Relaxed structures: GaSc4Al2N7

Biaxial strain was applied to GaSc4Al2N7 in the (110) plane. Positive strain is tensile. The atoms and the rest of the lattice relaxed, so that the only stress is the imposed one.

GaSc4Al2N7 (I4mm), +0.75% biaxial strain in the (110) plane, relaxed in PBE (VASP):
{"group": "Fmm2", "cell": {"a": 4.402, "b": 4.458, "c": 30.407}, "sites": [["Al", "4a", 0, 0, 0.1427], ["Al", "4a", 0, 0, 0.4271], ["Ga", "4a", 0, 0, 0.8598], ["N", "4a", 0, 0, 0.0734], ["N", "4a", 0, 0, 0.2115], ["N", "4a", 0, 0, 0.3621], ["N", "4a", 0, 0, 0.4951], ["N", "4a", 0, 0, 0.6425], ["N", "4a", 0, 0, 0.7885], ["N", "4a", 0, 0, 0.9258], ["Sc", "4a", 0, 0, 0.29], ["Sc", "4a", 0, 0, 0.5724], ["Sc", "4a", 0, 0, 0.7129], ["Sc", "4a", 0, 0, 0.9962]]}

GaSc4Al2N7 (I4mm), +1.5% biaxial strain in the (110) plane, relaxed in PBE (VASP):
{"group": "Fmm2", "cell": {"a": 4.381, "b": 4.491, "c": 30.633}, "sites": [["Al", "4a", 0, 0, 0.1427], ["Al", "4a", 0, 0, 0.427], ["Ga", "4a", 0, 0, 0.8601], ["N", "4a", 0, 0, 0.0734], ["N", "4a", 0, 0, 0.2114], ["N", "4a", 0, 0, 0.3622], ["N", "4a", 0, 0, 0.495], ["N", "4a", 0, 0, 0.6424], ["N", "4a", 0, 0, 0.7885], ["N", "4a", 0, 0, 0.9258], ["Sc", "4a", 0, 0, 0.2901], ["Sc", "4a", 0, 0, 0.5725], ["Sc", "4a", 0, 0, 0.7128], ["Sc", "4a", 0, 0, 0.9961]]}

GaSc4Al2N7 (I4mm), +2.25% biaxial strain in the (110) plane, relaxed in PBE (VASP):
{"group": "Fmm2", "cell": {"a": 4.36, "b": 4.524, "c": 30.859}, "sites": [["Al", "4a", 0, 0, 0.1427], ["Al", "4a", 0, 0, 0.427], ["Ga", "4a", 0, 0, 0.8603], ["N", "4a", 0, 0, 0.0734], ["N", "4a", 0, 0, 0.2112], ["N", "4a", 0, 0, 0.3622], ["N", "4a", 0, 0, 0.4948], ["N", "4a", 0, 0, 0.6424], ["N", "4a", 0, 0, 0.7885], ["N", "4a", 0, 0, 0.9258], ["Sc", "4a", 0, 0, 0.2903], ["Sc", "4a", 0, 0, 0.5727], ["Sc", "4a", 0, 0, 0.7126], ["Sc", "4a", 0, 0, 0.996]]}

GaSc4Al2N7 (I4mm), +2.25% biaxial strain in the (110) plane, other dimensions held, relaxed in PBE (VASP):
{"group": "Fmm2", "cell": {"a": 4.425, "b": 4.524, "c": 30.859}, "sites": [["Al", "4a", 0, 0, 0.1427], ["Al", "4a", 0, 0, 0.4269], ["Ga", "4a", 0, 0, 0.8603], ["N", "4a", 0, 0, 0.0735], ["N", "4a", 0, 0, 0.2111], ["N", "4a", 0, 0, 0.3623], ["N", "4a", 0, 0, 0.4947], ["N", "4a", 0, 0, 0.6424], ["N", "4a", 0, 0, 0.7888], ["N", "4a", 0, 0, 0.9257], ["Sc", "4a", 0, 0, 0.2905], ["Sc", "4a", 0, 0, 0.5727], ["Sc", "4a", 0, 0, 0.7126], ["Sc", "4a", 0, 0, 0.9958]]}
